Relaxed structures: TaPt

The outermost plane of Pt on both faces of a (110) film of TaPt was replaced by Ni, Cu or Pd. The film has 38 atoms in its cell. They relaxed, at the in-plane lattice that an earlier step gave it.

A (110) film of TaPt, about 9 Å thick ({11-22} on the underlying hexagonal axes), relaxed in PBEsol:
38
Lattice="14.1009 0 0 0 4.9467 0 0 0 21.2088" pbc="T T F"
Pt 10.647 2.361 6.569
Ta 3.259 4.843 6.714
Pt 12.779 4.194 7.018
Ta 5.754 3.207 7.094
Ta 8.148 1.69 7.448
Pt 0.935 0.832 7.478
Pt 3.213 2.491 7.759
Ta 10.319 4.802 7.853
Pt 5.442 0.779 8.081
Ta 12.486 1.724 8.337
Pt 7.72 4.197 8.601
Ta 0.613 3.29 8.712
Ta 2.811 0.04 9.246
Pt 9.913 2.506 9.283
Ta 5.091 3.293 9.659
Pt 12.137 4.181 9.798
Ta 7.332 1.7 10.046
Pt 0.261 0.838 10.245
Ta 9.608 0.037 10.604
Pt 2.558 2.485 10.604
Pt 4.854 0.838 10.964
Ta 11.885 1.7 11.162
Pt 7.08 4.181 11.411
Ta 0.025 3.293 11.55
Pt 9.304 2.506 11.926
Ta 2.305 0.04 11.963
Ta 4.503 3.29 12.497
Pt 11.496 4.197 12.608
Ta 6.731 1.724 12.871
Pt 13.775 0.779 13.128
Pt 1.903 2.491 13.449
Ta 8.898 4.802 13.356
Pt 4.181 0.832 13.731
Ta 11.069 1.69 13.761
Ta 13.463 3.207 14.115
Pt 6.438 4.194 14.191
Ta 1.857 4.843 14.495
Pt 8.57 2.361 14.639

A (110) film of TaPt, about 9 Å thick ({11-22} on the underlying hexagonal axes), with Ni for the outermost Pt, relaxed in PBEsol:
38
Lattice="14.1009 0 0 0 4.9467 0 0 0 21.0703" pbc="T T F"
Ta 3.257 4.843 6.644
Ni 10.656 2.383 6.755
Ta 5.738 3.209 7.006
Pt 12.719 4.174 6.979
Pt 0.925 0.826 7.409
Ta 8.099 1.684 7.392
Pt 3.207 2.487 7.689
Ta 10.311 4.857 7.841
Pt 5.435 0.78 8.009
Ta 12.511 1.726 8.278
Pt 7.713 4.182 8.523
Ta 0.613 3.298 8.648
Ta 2.805 0.034 9.176
Pt 9.915 2.494 9.2
Ta 5.09 3.294 9.578
Pt 12.149 4.169 9.742
Ta 7.336 1.695 9.978
Pt 0.266 0.839 10.185
Ta 9.608 0.03 10.535
Pt 2.558 2.484 10.535
Pt 4.85 0.839 10.886
Ta 11.881 1.695 11.093
Pt 7.068 4.169 11.329
Ta 0.026 3.294 11.492
Ta 2.311 0.034 11.894
Pt 9.302 2.494 11.871
Ta 4.502 3.298 12.422
Pt 11.504 4.182 12.547
Ta 6.706 1.726 12.792
Pt 13.782 0.78 13.061
Ta 8.906 4.857 13.229
Pt 1.909 2.487 13.381
Pt 4.191 0.826 13.661
Ta 11.118 1.684 13.679
Ta 13.479 3.209 14.064
Pt 6.498 4.174 14.091
Ni 8.561 2.383 14.316
Ta 1.859 4.843 14.427

A (110) film of TaPt, about 9 Å thick ({11-22} on the underlying hexagonal axes), with Cu for the outermost Pt, relaxed in PBEsol:
38
Lattice="14.1009 0 0 0 4.9467 0 0 0 21.0703" pbc="T T F"
Cu 10.702 2.422 6.608
Ta 3.248 4.841 6.645
Ta 5.736 3.203 7.009
Pt 12.709 4.179 6.98
Pt 0.924 0.82 7.412
Ta 8.064 1.674 7.384
Pt 3.209 2.483 7.692
Ta 10.301 4.906 7.869
Pt 5.438 0.769 8.006
Ta 12.53 1.716 8.302
Pt 7.726 4.165 8.514
Ta 0.601 3.291 8.648
Ta 2.805 0.024 9.179
Pt 9.923 2.503 9.174
Ta 5.095 3.29 9.583
Pt 12.146 4.157 9.746
Ta 7.341 1.688 9.972
Pt 0.267 0.838 10.185
Ta 9.608 0.041 10.535
Pt 2.558 2.478 10.535
Pt 4.849 0.838 10.885
Ta 11.876 1.688 11.099
Pt 7.071 4.157 11.324
Ta 0.021 3.29 11.487
Ta 2.311 0.024 11.892
Pt 9.294 2.503 11.896
Ta 4.515 3.291 12.422
Pt 11.491 4.165 12.556
Ta 6.687 1.716 12.768
Pt 13.779 0.769 13.065
Ta 8.915 4.906 13.201
Pt 1.907 2.483 13.378
Pt 4.192 0.82 13.658
Ta 11.153 1.674 13.686
Ta 13.481 3.203 14.061
Pt 6.507 4.179 14.09
Ta 1.868 4.841 14.425
Cu 8.515 2.422 14.462

A (110) film of TaPt, about 9 Å thick ({11-22} on the underlying hexagonal axes), with Pd for the outermost Pt, relaxed in PBEsol:
38
Lattice="14.1009 0 0 0 4.9467 0 0 0 21.0703" pbc="T T F"
Pd 10.63 2.392 6.506
Ta 3.258 4.841 6.645
Ta 5.742 3.202 7.014
Pt 12.76 4.228 6.979
Pt 0.939 0.838 7.408
Ta 8.082 1.669 7.388
Pt 3.213 2.487 7.691
Ta 10.31 4.86 7.855
Pt 5.435 0.769 8.014
Ta 12.505 1.74 8.285
Pt 7.72 4.168 8.529
Ta 0.614 3.292 8.647
Ta 2.812 0.032 9.178
Pt 9.915 2.485 9.18
Ta 5.095 3.288 9.587
Pt 12.144 4.162 9.732
Ta 7.337 1.686 9.981
Pt 0.265 0.837 10.175
Ta 9.608 0.023 10.535
Pt 2.558 2.481 10.535
Pt 4.851 0.837 10.895
Ta 11.88 1.686 11.089
Pt 7.073 4.162 11.338
Ta 0.021 3.288 11.483
Ta 2.304 0.032 11.892
Pt 9.302 2.485 11.891
Ta 4.502 3.292 12.423
Pt 11.497 4.168 12.542
Ta 6.712 1.74 12.785
Pt 13.781 0.769 13.056
Ta 8.907 4.86 13.216
Pt 1.903 2.487 13.379
Pt 4.177 0.838 13.662
Ta 11.135 1.669 13.682
Ta 13.475 3.202 14.056
Pt 6.457 4.228 14.091
Ta 1.858 4.841 14.425
Pd 8.586 2.392 14.564
